Relaxed structures: NbP

Films of NbP with (110) faces were cut to different thicknesses. Each has the bulk's composition, and bare surfaces. The in-plane lattice was held at the bulk's, and all atoms relaxed.

The (110) surface of NbP (I41md), 8.2 Å film, relaxed in PBEsol (GPAW):
14
Lattice="6.1103 -0.0011 0 -1.8028 4.3348 0 0 0 20.0408" pbc="T T F"
P 3.975 0.363 6.444
Nb 2.2 2.174 6.692
P -0.107 2.487 7.555
Nb 4.283 4.316 7.753
Nb 1.236 4.324 8.805
P 3.001 2.547 8.902
P 0.877 0.365 10.02
Nb -0.872 2.18 10.02
P 3.922 0.332 11.139
Nb 2.135 2.163 11.235
Nb 4.278 4.329 12.288
P -0.114 2.505 12.486
Nb 3.093 0.027 13.349
P 3.06 2.563 13.596
